Relaxed structures: V2Pd3

Films of V2Pd3 with (001) faces were cut to different thicknesses. Each has the bulk's composition, and bare surfaces. Indices refer to the conventional cell of the ordered crystal (Cmcm). On the hexagonal axes of the simpler crystal in which V and Pd aren't told apart, (001) is of the type {0001}. The in-plane lattice was held at the bulk's, and all atoms relaxed.

V2Pd3 (Cmcm), relaxed in PBEsol (VASP):
{"group": "Cmcm", "cell": {"a": 13.483, "b": 4.725, "c": 4.335}, "sites": [["Pd", "4c", 0, 0.3222, 0.25], ["Pd", "8g", 0.198, 0.3269, 0.25], ["V", "8g", 0.1008, 0.1742, 0.75]]}

The (001) surface of V2Pd3 (Cmcm), 4.3 Å film, relaxed in r2SCAN (VASP):
10
Lattice="7.1966 -0.006 0 -1.5771 4.5018 0 0 0 15.1679" pbc="T T F"
Pd 3.597 2.093 6.434
Pd 1.503 3.886 6.434
Pd -1.069 3.052 6.469
V 5.583 0.222 6.738
V 1.118 1.185 6.738
V 4.501 3.311 8.43
V 0.036 4.274 8.43
Pd 4.117 0.609 8.734
Pd -0.508 1.45 8.698
Pd 2.022 2.403 8.734

The (001) surface of V2Pd3 (Cmcm), 4.3 Å film, relaxed in PBEsol (VASP):
10
Lattice="7.1434 -0.0005 0 -1.5621 4.4589 0 0 0 15.1679" pbc="T T F"
Pd 3.571 2.073 6.451
Pd -1.057 3.017 6.485
Pd 1.497 3.849 6.451
V 5.542 0.227 6.734
V 1.109 1.177 6.734
V 4.472 3.282 8.434
V 0.039 4.232 8.434
Pd 4.084 0.609 8.717
Pd -0.505 1.442 8.683
Pd 2.01 2.386 8.717

The (001) surface of V2Pd3 (Cmcm), 6.5 Å film, spin-polarized, relaxed in r2SCAN (VASP):
15
Lattice="7.1966 -0.006 0 -1.5771 4.5018 0 0 0 17.3359" pbc="T T F"
Pd 3.604 2.174 6.407
Pd 1.447 3.945 6.407
V 5.569 0.317 6.5
V 1.07 1.268 6.5
Pd -1.09 3.112 6.485
Pd 4.147 0.549 8.668
Pd -0.49 1.399 8.668
Pd 2.037 2.337 8.668
V 4.609 3.153 8.668
V 0.05 4.083 8.668
V 5.569 0.317 10.836
V 1.07 1.268 10.836
Pd 3.604 2.174 10.929
Pd -1.09 3.112 10.851
Pd 1.447 3.945 10.929

The (001) surface of V2Pd3 (Cmcm), 6.5 Å film, spin-polarized, relaxed in PBEsol (VASP) (doubtful):
15
Lattice="7.1434 -0.0005 0 -1.5621 4.4589 0 0 0 17.3359" pbc="T T F"
Pd 3.582 2.121 6.447
Pd 1.459 3.88 6.447
Pd -1.077 3.074 6.542
V 5.55 0.265 6.66
V 1.079 1.202 6.66
Pd 4.081 0.594 8.668
Pd -0.512 1.463 8.668
Pd 2.021 2.376 8.668
V 4.54 3.215 8.668
V 0.028 4.137 8.668
V 5.55 0.265 10.675
V 1.079 1.202 10.675
Pd -1.077 3.074 10.794
Pd 3.582 2.121 10.889
Pd 1.459 3.88 10.889

The (001) surface of V2Pd3 (Cmcm), 8.7 Å film, relaxed in r2SCAN (VASP):
20
Lattice="7.1966 -0.006 0 -1.5771 4.5018 0 0 0 19.5038" pbc="T T F"
Pd 3.645 1.949 6.378
Pd 1.555 3.744 6.378
Pd -0.998 2.848 6.49
V 5.668 0.059 6.703
V 1.154 1.004 6.703
V 4.591 3.13 8.506
V 0.079 4.077 8.506
Pd 4.174 0.497 8.656
Pd 2.048 2.279 8.656
Pd -0.463 1.322 8.774
Pd -1.114 3.179 10.73
Pd 3.572 2.217 10.848
Pd 1.445 3.999 10.848
V 5.54 0.419 10.997
V 1.029 1.366 10.997
V 4.466 3.492 12.801
V -0.049 4.437 12.801
Pd -0.579 1.654 13.013
Pd 4.065 0.752 13.126
Pd 1.974 2.547 13.126

The (001) surface of V2Pd3 (Cmcm), 8.7 Å film, relaxed in PBEsol (VASP):
20
Lattice="7.1434 -0.0005 0 -1.5621 4.4589 0 0 0 19.5038" pbc="T T F"
Pd 3.604 1.983 6.433
Pd 1.528 3.758 6.433
Pd -1.009 2.882 6.518
V 5.612 0.132 6.712
V 1.114 1.059 6.712
V 4.549 3.149 8.538
V 0.062 4.08 8.538
Pd 4.13 0.525 8.67
Pd 2.027 2.291 8.67
Pd -0.472 1.347 8.759
Pd -1.09 3.111 10.745
Pd 3.555 2.168 10.834
Pd 1.451 3.934 10.834
V 5.52 0.379 10.966
V 1.032 1.31 10.966
V 4.467 3.399 12.792
V -0.031 4.326 12.792
Pd -0.553 1.577 12.986
Pd 4.054 0.7 13.071
Pd 1.977 2.476 13.071
